Computed properties of Sn4Ge3Pb2Si (R3m)

This crystal was modelled from Sn4Ge3Si3 (R3m; itself made from Ge by substitution) by replacing 66.7% of the Si by Pb in an ordered pattern.

r2SCAN: meta-GGA DFT, gave the structure
PBEsol: plane-wave DFT, relaxed for itself
PET-OMAD-S: machine-learned potential, relaxed for itself

Computing times, on virtual CPUs of a shared AMD EPYC server
Method | k-points | One run
r2SCAN | 8×8×8 | 3.5 min on 1 CPU
PBEsol | 8×8×8 | 1.9 min on 1 CPU
HSE06 | 8×8×8 | 90 s on 16 CPUs
PET-OMAD-S | n/a | under 1 s on 1 CPU
One run is the wall time to compute the 10-atom cell from scratch, at fixed geometry with those k-points, plus any analysis of its bands, orbitals and charges, which differs between methods.

A machine-learned potential finds that this structure, once disturbed, distorts and gains at least 7 meV per atom. r2SCAN: This metal's phonons change too much with the k-mesh or smearing to give. The density of states is a broadened average over interpolated bands, and can be 20% or more from the value at the Fermi level itself.

The crystal is trigonal (R3m). Its primitive cell in POSCAR format:
Sn4Ge3Pb2Si
1.0
-4.4255 0 0
2.2128 -3.8326 0
2.2128 1.2775 18.3062
Si Pb Ge Sn
1 2 3 4
Direct
0.2997 0.6499 0.9496
0.2015 0.6007 0.8022
0.7985 0.3992 0.1977
0.9894 0.9947 0.9841
0.5007 0.2503 0.751
0.7065 0.8532 0.5597
0.404 0.202 0.606
0.6098 0.8049 0.4147
0.9036 0.4518 0.3554
0.0865 0.0432 0.1297

Property | Method and value
Formation energy (eV/atom) | r2SCAN gives 0.192, PBEsol gives 0.203, PET-OMAD-S gives 0.190
Volume per atom (Å³) | r2SCAN gives 31.05, PBEsol gives 30.71, PET-OMAD-S gives 30.59
Bulk modulus (GPa) | PET-OMAD-S gives 43
Density of states within 0.4 eV of E_F (states/eV per atom) | r2SCAN gives 0.15, PBEsol gives 0.20

It has no band gap in r2SCAN. It has none in HSE06 either.

At 0 K, r2SCAN finds no imaginary vibration at the zone centre, though PET-OMAD-S finds a vibration that is very soft or unstable. In r2SCAN it is unstable against its elements.